Relaxed structures: BAlP2

Films of BAlP2 with (11-20) faces were cut to different thicknesses. Each has the bulk's composition, and bare surfaces. Indices refer to the conventional cell of the ordered crystal (R3m). On the cubic axes of the simpler crystal in which Al and B aren't told apart, (11-20) is of the type {110}. The in-plane lattice was held at the bulk's, and all atoms relaxed.

The (11-20) surface of BAlP2 (R3m), 3.5 Å film, relaxed in PBEsol (GPAW):
8
Lattice="6.2926 0 0 -1.9545 5.7511 0 0 0 14.7535" pbc="T T F"
P 3.563 2.183 6.114
P -0.934 4.782 6.738
B 5.097 2.894 7.043
Al 3.012 0.205 7.198
Al 2.035 3.08 7.555
B 6.074 0.018 7.71
P 0.043 1.907 8.016
P 2.586 5.059 8.639

The (11-20) surface of BAlP2 (R3m), 5.3 Å film, relaxed in PBEsol (GPAW):
12
Lattice="6.2926 0 0 -1.9545 5.7511 0 0 0 16.507" pbc="T T F"
P 3.465 2.381 6.114
Al 3.091 0.233 6.709
P -0.878 4.786 7.126
B 4.906 2.89 7.321
B 6.138 0.043 8.253
P 0.035 1.955 8.253
Al 2.397 2.639 8.253
P 2.474 4.977 8.253
B 4.906 2.89 9.186
P -0.878 4.786 9.381
Al 3.091 0.233 9.798
P 3.465 2.381 10.393

The (11-20) surface of BAlP2 (R3m), 7.0 Å film, relaxed in PBEsol (GPAW):
16
Lattice="6.2926 0 0 -1.9545 5.7511 0 0 0 18.2605" pbc="T T F"
P 3.493 2.308 6.028
P -1.087 4.883 6.71
Al 3.004 0.153 6.804
B 5.053 2.929 6.985
Al 2.244 2.799 7.99
P -0.047 2.03 8.238
P 2.502 5.057 8.344
B -1.934 5.72 8.34
P 3.479 2.182 9.916
B -0.957 2.845 9.92
P -1.024 4.905 10.022
Al 1.267 5.675 10.271
B 6.031 0.053 11.276
Al 2.027 3.029 11.456
P -0.109 2.008 11.551
P 2.516 5.183 12.232

The (11-20) surface of BAlP2 (R3m), 8.8 Å film, relaxed in PBEsol (GPAW):
20
Lattice="6.2926 0 0 -1.9545 5.7511 0 0 0 20.0139" pbc="T T F"
P 3.489 2.362 6.054
Al 2.991 0.183 6.729
P -1.076 4.889 6.703
B 5.049 2.946 7.034
Al 2.242 2.796 8.06
P 2.514 5.065 8.199
P -0.067 2.024 8.319
B 4.354 5.701 8.35
P 3.414 2.202 10.007
B 5.312 2.842 10.007
P -1.079 4.946 10.007
Al 1.185 5.653 10.007
P -0.067 2.024 11.695
B 4.354 5.701 11.664
P 2.514 5.065 11.815
Al 2.242 2.796 11.954
B 5.049 2.946 12.979
Al 2.991 0.183 13.285
P -1.076 4.889 13.311
P 3.489 2.362 13.959
